Computed properties of Ga3B5N6Sb2 (Pm)

Ga3B5N6Sb2 was built from Al3B5N6Sb2 (Pm; itself made from BN by substitution) by replacing Al by Ga.

How was it computed?
The geometry is from r2SCAN+rVV10 (VASP, 520 eV cutoff) under symmetry constraints. Values from rev-vdW-DF2 (VASP) follow a separate relaxation.

Computing times, on virtual CPUs of a shared Intel Xeon server
Method | k-points | One run
r2SCAN+rVV10 (VASP) | 7×6×5 | 4.2 min on 16 CPUs
rev-vdW-DF2 (VASP) | 7×6×5 | 3.3 min on 8 CPUs
HSE06 (VASP) | 8×6×6 | 3.1 h on 16 CPUs
One run is the wall time to compute the 16-atom cell from scratch, at fixed geometry with those k-points, plus any analysis of its bands, orbitals and charges, which differs between methods. HSE06 (VASP) takes its exact exchange from every second k-point along each axis.

A machine-learned potential finds that this structure, once disturbed, distorts and gains at least 182 meV per atom. The density of states is a broadened average over interpolated bands, and can be 20% or more from the value at the Fermi level itself.

Where are the atoms?
The crystal is monoclinic (Pm). Its primitive cell in POSCAR format:
Ga3B5N6Sb2
1.0
5.0512 0 0.013
0 6.1826 0
0.0012 0 6.8437
B N Ga Sb
5 6 3 2
Direct
0.0716 0.5 0.0574
0.956 0 0.0622
0.9489 0 0.4255
0.6804 0.5 0.8693
0.5679 0.5 0.2363
0.7723 0.5 0.06
0.808 0 0.2417
0.6745 0.5 0.4217
0.2212 0 0.4617
0.2263 0 0.0257
0.2619 0.5 0.2098
0.0357 0.5 0.4366
0.2953 0 0.7445
0.4396 0 0.245
0.7696 0 0.7422
0.2708 0.5 0.7604

What does the calculation predict?
Formation energy (eV/atom): r2SCAN+rVV10 gives −0.091, rev-vdW-DF2 gives −0.049
Volume per atom (Å³): r2SCAN+rVV10 gives 13.36, rev-vdW-DF2 gives 13.36
Density of states within 0.4 eV of E_F (states/eV per atom): r2SCAN+rVV10 gives 0.10, rev-vdW-DF2 gives 0.15

It has no band gap in r2SCAN+rVV10.